Relaxed structures: BaTiO3

One point defect at a time was put into BaTiO3: O vacancy (next to 1 Ti); Ti vacancy; F interstitial. The perfect cell has 30 atoms. Its lattice was held, and the atoms relaxed.

A neutral Ti vacancy in BaTiO3 (Amm2), 30-atom cell, spin-polarized, relaxed in PBE (Quantum ESPRESSO):
29
Lattice="-3.9766 0 5.8513 -3.9766 0 -5.8513 0 -8.6981 2.9256" pbc="T T T"
Ba -3.982 -0.008 -5.732
O -3.972 -5.694 -2.771
Ba -3.896 -2.779 -2.818
Ti -5.965 -0.022 -2.843
O -4.106 -0.005 -2.77
O -5.965 -1.45 -1.382
O -5.965 -4.356 -1.324
O -1.988 -4.324 -1.307
O -1.988 -1.574 -1.098
Ba -3.9 -5.935 0.123
O -3.972 -2.992 0.11
Ti -1.988 -2.932 0.054
Ba -3.971 -0.008 0.12
Ti -5.965 -3.025 0.15
O -5.965 -1.611 1.332
O -5.965 -4.33 1.528
O -5.965 -7.179 1.612
O -1.988 -1.459 1.645
O -1.988 -4.319 1.676
O -1.988 -7.071 1.844
Ti -5.965 -5.869 3.047
Ti -1.988 -5.666 3.001
Ba -4.057 -2.779 3.034
O -3.982 -5.694 3.08
O -3.847 -0.005 3.081
O -5.965 -7.094 4.33
O -1.988 -7.27 4.612
Ba -4.053 -5.935 5.974
O -3.981 -2.992 5.961

A neutral F interstitial in BaTiO3 (Amm2), 30-atom cell, spin-polarized, relaxed in PBE (Quantum ESPRESSO):
31
Lattice="-3.9766 0 5.8513 -3.9766 0 -5.8513 0 -8.6981 2.9256" pbc="T T T"
Ba -4.034 -0.051 -5.634
O -3.923 -5.751 -2.782
Ba -3.992 -2.986 -2.789
Ti -5.958 -0.191 -2.737
O -4.027 -0.004 -2.702
O -2.025 -4.322 -1.191
O -6.004 -4.231 -1.195
O -5.977 -1.457 -1.219
O -2.211 -1.566 -1.104
Ti -2.157 -8.692 0.038
Ba -4.013 -5.767 0.115
Ti -5.975 -2.932 0.063
Ti -2.022 -2.935 0.067
Ba -4.021 -0.064 0.131
O -4.072 -2.93 0.303
O -1.997 -7.247 1.609
O -5.974 -4.416 1.686
O -2.011 -4.385 1.705
O -5.968 -7.259 1.757
O -2.012 -1.467 1.798
O -6.024 -1.4 1.76
Ti -6.044 -5.854 2.922
Ti -2.073 -5.898 2.899
O -3.952 -5.844 3.138
Ba -4.026 -3.058 3.051
F -4.276 -0.569 3.605
O -1.618 -7.058 4.371
O -6.018 -7.34 4.662
O -3.239 -7.84 5.251
Ba -4.042 -5.654 6.007
O -4.022 -2.857 6.091
